Tetragonal HfZrTiSiO8 from first principles

This crystal was built from HfZrTi2O8 (I-4; itself made from ZrO2 by substitution) by replacing 50% of the Ti by Si in an ordered pattern.

VASP relaxed the cell in PBEsol, with PBE PAW potentials (O, Si, Ti_sv, Zr_sv, Hf_pv), a 520 eV cutoff, Gaussian smearing of 0.02 eV. That geometry also served for the hybrid HSE06 (VASP). A copy was also relaxed with the machine-learned potential MACE-MPA-0.

Computing times, on virtual CPUs of a shared Intel Xeon server
Method | k-points | One run
PBEsol (VASP) | 7×7×7 | 4.7 min on 1 CPU
r2SCAN (VASP) | 7×7×7 | 5.5 min on 4 CPUs
HSE06 (VASP) | 4×4×4 | 19 min on 16 CPUs
MACE-MPA-0 | n/a | under 1 s on 1 CPU
One run is the wall time to compute the 12-atom cell from scratch, at fixed geometry with those k-points, plus any analysis of its bands, orbitals and charges, which differs between methods.

Property | PBEsol | HSE06 | MACE-MPA-0
Band gap (eV) | 3.15 | 4.87 | n/a
Formation energy (eV/atom) | −3.313 | n/a | −3.313
Volume per atom (Å³) | 10.14 | n/a | 10.60
Mean static permittivity | 21.2 | n/a | n/a

In PBEsol the gap is indirect; the valence edge is mainly O p; the conduction edge is mainly Ti d.

At 0 K, PBEsol finds no imaginary vibration at the zone centre, though MACE-MPA-0 finds it unstable against strain. Its PBEsol energy of mixing from HfZrTi2O8 and HfZrSi2O8 in the I-4 structure is −6 meV/atom.

The crystal is tetragonal (I-4). Its primitive cell in fractional coordinates:
a, b, c = 6.217, 6.217, 6.217 Å; α, β, γ = 134.17°, 134.17°, 66.82°
O 0.4543 0.4917 0.6127
O 0.7442 0.6787 0.5875
O 0.1584 0.5457 0.0374
O 0.8433 0.2558 0.9345
O 0.8791 0.8416 0.3873
O 0.0912 0.1567 0.4125
O 0.5083 0.1209 0.9626
O 0.3213 0.9088 0.0655
Si 0 0 0
Ti 0.25 0.75 0.5
Zr 0.5 0.5 0
Hf 0.75 0.25 0.5